Relaxed structures: AgBr

In AgBr, one Br atom in 16 was replaced by S, Se or Te. All runs used one cell of 32 atoms, in which the atoms and the lattice relaxed.

S substituting for Br in AgBr (Fm-3m), 1 in 16, relaxed in PBEsol (VASP):
{"group": "R3m", "cell": {"a": 15.931, "c": 9.915}, "sites": [["Ag", "3a", 0, 0, 0.51], ["Ag", "9b", 0.0014, 0.5007, 0.5087], ["Ag", "9b", 0.0604, 0.1208, 0.1334], ["Ag", "9b", 0.1634, 0.0817, 0.8318], ["Ag", "18c", 0.0809, 0.4132, 0.1689], ["Br", "9b", 0.0888, 0.1776, 0.6541], ["Br", "9b", 0.1639, 0.0819, 0.3352], ["Br", "9b", 0.1724, 0.3448, 0.3484], ["Br", "18c", 0.0043, 0.2495, 0.0179], ["S", "3a", 0, 0, 0.9339]]}

Se substituting for Br in AgBr (Fm-3m), 1 in 16, relaxed in PBEsol (VASP):
{"group": "R3m", "cell": {"a": 15.908, "c": 9.997}, "sites": [["Ag", "3a", 0, 0, 0.4866], ["Ag", "9b", 0.0852, 0.1703, 0.1717], ["Ag", "9b", 0.1219, 0.061, 0.8566], ["Ag", "9b", 0.1679, 0.3358, 0.8218], ["Ag", "18c", 0.0005, 0.2545, 0.4961], ["Br", "9b", 0.0064, 0.5032, 0.9893], ["Br", "9b", 0.0826, 0.1652, 0.6604], ["Br", "9b", 0.1783, 0.0891, 0.3452], ["Br", "18c", 0.0882, 0.4182, 0.6474], ["Se", "3a", 0, 0, 0.0663]]}

Te substituting for Br in AgBr (Fm-3m), 1 in 16, relaxed in PBEsol (VASP):
32
Lattice="-5.696 5.5483 5.6955 -5.5484 5.6957 -5.6954 -5.6947 -5.6945 -5.548" pbc="T T T"
Te -8.816 2.432 -8.057
Ag -8.432 -2.935 -5.554
Ag -11.245 0.002 -5.628
Ag -14.183 2.816 -5.554
Br -8.421 -0.216 -5.409
Br -11.464 2.83 -5.41
Ag -8.433 2.815 -5.421
Br -5.5 0.056 -2.855
Ag -5.625 2.759 -2.891
Br -5.769 5.477 -2.901
Ag -8.488 5.623 -2.891
Br -11.192 5.749 -2.855
Br -8.472 2.776 -2.812
Br -8.513 -2.919 -2.707
Ag -5.903 -2.881 -2.744
Br -11.316 -0.067 -2.747
Ag -8.433 -0.072 -2.689
Br -14.166 2.735 -2.707
Ag -11.32 2.815 -2.69
Ag -14.13 5.345 -2.744
Br -2.771 0.056 -0.131
Br -11.192 8.475 -0.131
Ag -5.608 -0.058 -0.02
Br -8.473 0.053 0.014
Br -11.195 2.78 0.013
Br -5.621 2.811 -0.009
Ag -11.306 5.64 -0.02
Br -8.435 5.628 -0.009
Ag -11.304 -0.054 0.125
Ag -8.359 2.891 0.666
Ag -6.294 2.887 2.73
Ag -8.36 4.954 2.73
